Crystal record: RuCo4NiPt2 (R-3m)

RuCo4NiPt2 was derived from RuCo4NiAl2 (R-3m; itself made from Co2NiAl by substitution) by replacing Al by Pt.

Method
We optimised the atoms and lattice with plane-wave r2SCAN in VASP, keeping the symmetry. We then ran BEEF-vdW (VASP) on the result. For comparison we relaxed it with PBEsol (VASP) and the machine-learned potential PET-OMat-S.

Computing times, on virtual CPUs of a shared AMD EPYC server
Method | k-points | One run
r2SCAN (VASP) | 11×11×11 | not given
r2SCAN (GPAW) | 11×11×11 | 2.2 h on 8 CPUs
PBEsol (VASP) | 11×11×11 | not given
BEEF-vdW (VASP) | 11×11×11 | not given
PET-OMat-S | n/a | under 1 s on 1 CPU
PBEsol+DMFT (w2dynamics) | 10×10×10 | not given
One run is the wall time to compute the 8-atom cell from scratch, at fixed geometry with those k-points, plus any analysis of its bands, orbitals and charges, which differs between methods. DMFT's k-points and times are for primitive cells, which can have fewer atoms, and one run covers its bands and all the iterations of its loop.

A machine-learned potential finds that this structure, once disturbed, distorts and gains at least 160 meV per atom. r2SCAN tends to overstate a metal's moments. BEEF-vdW is a GGA with nonlocal correlation for dispersion forces, fitted with surface chemistry in mind. The density of states is a broadened average over interpolated bands, and can be 20% or more from the value at the Fermi level itself. The spins were started parallel, and another order may lie lower.

Structure
Trigonal, R-3m (No. 166, hexagonal axes), with a = 4.185 Å, c = 20.416 Å
Pt 6c (0, 0, 0.2499)
Co 6c (0, 0, 0.3775), 6c (0, 0, 0.1270)
Ni 3b (0, 0, 1/2)
Ru 3a (0, 0, 0)

Stability
At 0 K, PET-OMat-S finds it unstable against strain. In r2SCAN it is unstable against its elements.

Properties
Method | Formation energy (eV/atom) | Spin moment per atom (μB) | Volume per atom (Å³) | Density of states at E_F (states/eV per atom)
r2SCAN | 0.036 | 1.44 | 12.90 | 0.92
PBEsol | 0.191 | 1.16 | 12.23 | 1.80
PET-OMat-S | 0.154 | n/a | 12.78 | n/a
BEEF-vdW | n/a | 1.33 | n/a | 1.58

It has no band gap in r2SCAN. Dynamical mean-field theory (PBEsol+DMFT in w2dynamics; U = 7.3 eV and J = 0.88 eV on Co d; U = 8.5 eV and J = 0.93 eV on Ni d; U = 4.7 eV and J = 0.62 eV on Ru d) describes the paramagnet at 600 K. Such results depend on U and J. The paramagnet is a metal whose quasiparticles are damped, so its mass enhancement is rough. It has a mass enhancement of 5.5 and unscreened d moments of up to 1.6 μB.